Relaxed structures: SnSi2Ge3

A uniaxial stress strained SnSi2Ge3 along [001]. Positive strain is tensile. The atoms and the rest of the lattice relaxed, so that the only stress is the imposed one.

SnSi2Ge3 (I-4m2), relaxed in WC (GPAW):
{"group": "I-4m2", "cell": {"a": 4.053, "c": 17.222}, "sites": [["Ge", "2c", 0, 0.5, 0.25], ["Ge", "4f", 0, 0.5, 0.5938], ["Si", "4e", 0, 0, 0.1714], ["Sn", "2b", 0, 0, 0.5]]}

SnSi2Ge3 (I-4m2), relaxed in r2SCAN-L (VASP):
{"group": "I-4m2", "cell": {"a": 4.059, "c": 17.313}, "sites": [["Ge", "2c", 0, 0.5, 0.25], ["Ge", "4f", 0, 0.5, 0.5941], ["Si", "4e", 0, 0, 0.1715], ["Sn", "2b", 0, 0, 0.5]]}

SnSi2Ge3 (I-4m2), -2% uniaxial strain along [001], relaxed in r2SCAN (VASP):
{"group": "I-4m2", "cell": {"a": 4.071, "c": 16.903}, "sites": [["Ge", "2c", 0, 0.5, 0.25], ["Ge", "4f", 0, 0.5, 0.5943], ["Si", "4e", 0, 0, 0.1716], ["Sn", "2b", 0, 0, 0.5]]}

SnSi2Ge3 (I-4m2), -2% uniaxial strain along [001], relaxed in PBEsol (Quantum ESPRESSO):
{"group": "I-4m2", "cell": {"a": 4.071, "c": 16.86}, "sites": [["Ge", "2c", 0, 0.5, 0.25], ["Ge", "4f", 0, 0.5, 0.5945], ["Si", "4e", 0, 0, 0.1717], ["Sn", "2b", 0, 0, 0.5]]}

SnSi2Ge3 (I-4m2), -2% uniaxial strain along [001], relaxed in WC (GPAW):
{"group": "I-4m2", "cell": {"a": 4.077, "c": 16.877}, "sites": [["Ge", "2c", 0, 0.5, 0.25], ["Ge", "4f", 0, 0.5, 0.594], ["Si", "4e", 0, 0, 0.1715], ["Sn", "2b", 0, 0, 0.5]]}

SnSi2Ge3 (I-4m2), -2% uniaxial strain along [001], relaxed in r2SCAN-L (VASP):
{"group": "I-4m2", "cell": {"a": 4.074, "c": 16.967}, "sites": [["Ge", "2c", 0, 0.5, 0.25], ["Ge", "4f", 0, 0.5, 0.5943], ["Si", "4e", 0, 0, 0.1716], ["Sn", "2b", 0, 0, 0.5]]}

SnSi2Ge3 (I-4m2), -1% uniaxial strain along [001], relaxed in r2SCAN (VASP):
{"group": "I-4m2", "cell": {"a": 4.059, "c": 17.076}, "sites": [["Ge", "2c", 0, 0.5, 0.25], ["Ge", "4f", 0, 0.5, 0.5942], ["Si", "4e", 0, 0, 0.1715], ["Sn", "2b", 0, 0, 0.5]]}

SnSi2Ge3 (I-4m2), -1% uniaxial strain along [001], relaxed in PBEsol (Quantum ESPRESSO):
{"group": "I-4m2", "cell": {"a": 4.058, "c": 17.032}, "sites": [["Ge", "2c", 0, 0.5, 0.25], ["Ge", "4f", 0, 0.5, 0.5944], ["Si", "4e", 0, 0, 0.1716], ["Sn", "2b", 0, 0, 0.5]]}

SnSi2Ge3 (I-4m2), -1% uniaxial strain along [001], relaxed in WC (GPAW):
{"group": "I-4m2", "cell": {"a": 4.065, "c": 17.049}, "sites": [["Ge", "2c", 0, 0.5, 0.25], ["Ge", "4f", 0, 0.5, 0.5939], ["Si", "4e", 0, 0, 0.1714], ["Sn", "2b", 0, 0, 0.5]]}

SnSi2Ge3 (I-4m2), -1% uniaxial strain along [001], relaxed in r2SCAN-L (VASP):
{"group": "I-4m2", "cell": {"a": 4.066, "c": 17.14}, "sites": [["Ge", "2c", 0, 0.5, 0.25], ["Ge", "4f", 0, 0.5, 0.5941], ["Si", "4e", 0, 0, 0.1716], ["Sn", "2b", 0, 0, 0.5]]}

SnSi2Ge3 (I-4m2), +1% uniaxial strain along [001], relaxed in r2SCAN (VASP):
{"group": "I-4m2", "cell": {"a": 4.037, "c": 17.421}, "sites": [["Ge", "2c", 0, 0.5, 0.25], ["Ge", "4f", 0, 0.5, 0.5941], ["Si", "4e", 0, 0, 0.1714], ["Sn", "2b", 0, 0, 0.5]]}

SnSi2Ge3 (I-4m2), +1% uniaxial strain along [001], relaxed in PBEsol (Quantum ESPRESSO):
{"group": "I-4m2", "cell": {"a": 4.035, "c": 17.376}, "sites": [["Ge", "2c", 0, 0.5, 0.25], ["Ge", "4f", 0, 0.5, 0.5942], ["Si", "4e", 0, 0, 0.1715], ["Sn", "2b", 0, 0, 0.5]]}

SnSi2Ge3 (I-4m2), +1% uniaxial strain along [001], relaxed in WC (GPAW):
{"group": "I-4m2", "cell": {"a": 4.041, "c": 17.394}, "sites": [["Ge", "2c", 0, 0.5, 0.25], ["Ge", "4f", 0, 0.5, 0.5938], ["Si", "4e", 0, 0, 0.1713], ["Sn", "2b", 0, 0, 0.5]]}

SnSi2Ge3 (I-4m2), +1% uniaxial strain along [001], relaxed in r2SCAN-L (VASP):
{"group": "I-4m2", "cell": {"a": 4.052, "c": 17.486}, "sites": [["Ge", "2c", 0, 0.5, 0.25], ["Ge", "4f", 0, 0.5, 0.5942], ["Si", "4e", 0, 0, 0.1716], ["Sn", "2b", 0, 0, 0.5]]}

SnSi2Ge3 (I-4m2), +2% uniaxial strain along [001], relaxed in r2SCAN (VASP):
{"group": "I-4m2", "cell": {"a": 4.027, "c": 17.593}, "sites": [["Ge", "2c", 0, 0.5, 0.25], ["Ge", "4f", 0, 0.5, 0.594], ["Si", "4e", 0, 0, 0.1714], ["Sn", "2b", 0, 0, 0.5]]}

SnSi2Ge3 (I-4m2), +2% uniaxial strain along [001], relaxed in PBEsol (Quantum ESPRESSO):
{"group": "I-4m2", "cell": {"a": 4.024, "c": 17.548}, "sites": [["Ge", "2c", 0, 0.5, 0.25], ["Ge", "4f", 0, 0.5, 0.5942], ["Si", "4e", 0, 0, 0.1715], ["Sn", "2b", 0, 0, 0.5]]}

SnSi2Ge3 (I-4m2), +2% uniaxial strain along [001], relaxed in WC (GPAW):
{"group": "I-4m2", "cell": {"a": 4.03, "c": 17.566}, "sites": [["Ge", "2c", 0, 0.5, 0.25], ["Ge", "4f", 0, 0.5, 0.5937], ["Si", "4e", 0, 0, 0.1713], ["Sn", "2b", 0, 0, 0.5]]}

SnSi2Ge3 (I-4m2), +2% uniaxial strain along [001], relaxed in r2SCAN-L (VASP):
{"group": "I-4m2", "cell": {"a": 4.037, "c": 17.659}, "sites": [["Ge", "2c", 0, 0.5, 0.25], ["Ge", "4f", 0, 0.5, 0.5941], ["Si", "4e", 0, 0, 0.1715], ["Sn", "2b", 0, 0, 0.5]]}

SnSi2Ge3 (I-4m2), +2% uniaxial strain along [001], other dimensions held, relaxed in r2SCAN (VASP):
{"group": "I-4m2", "cell": {"a": 4.048, "c": 17.593}, "sites": [["Ge", "2c", 0, 0.5, 0.25], ["Ge", "4f", 0, 0.5, 0.594], ["Si", "4e", 0, 0, 0.1714], ["Sn", "2b", 0, 0, 0.5]]}

SnSi2Ge3 (I-4m2), +2% uniaxial strain along [001], other dimensions held, relaxed in PBEsol (Quantum ESPRESSO):
{"group": "I-4m2", "cell": {"a": 4.046, "c": 17.548}, "sites": [["Ge", "2c", 0, 0.5, 0.25], ["Ge", "4f", 0, 0.5, 0.5941], ["Si", "4e", 0, 0, 0.1715], ["Sn", "2b", 0, 0, 0.5]]}

SnSi2Ge3 (I-4m2), +2% uniaxial strain along [001], other dimensions held, relaxed in WC (GPAW):
{"group": "I-4m2", "cell": {"a": 4.053, "c": 17.566}, "sites": [["Ge", "2c", 0, 0.5, 0.25], ["Ge", "4f", 0, 0.5, 0.5937], ["Si", "4e", 0, 0, 0.1713], ["Sn", "2b", 0, 0, 0.5]]}

SnSi2Ge3 (I-4m2), +2% uniaxial strain along [001], other dimensions held, relaxed in r2SCAN-L (VASP):
{"group": "I-4m2", "cell": {"a": 4.059, "c": 17.659}, "sites": [["Ge", "2c", 0, 0.5, 0.25], ["Ge", "4f", 0, 0.5, 0.5941], ["Si", "4e", 0, 0, 0.1715], ["Sn", "2b", 0, 0, 0.5]]}
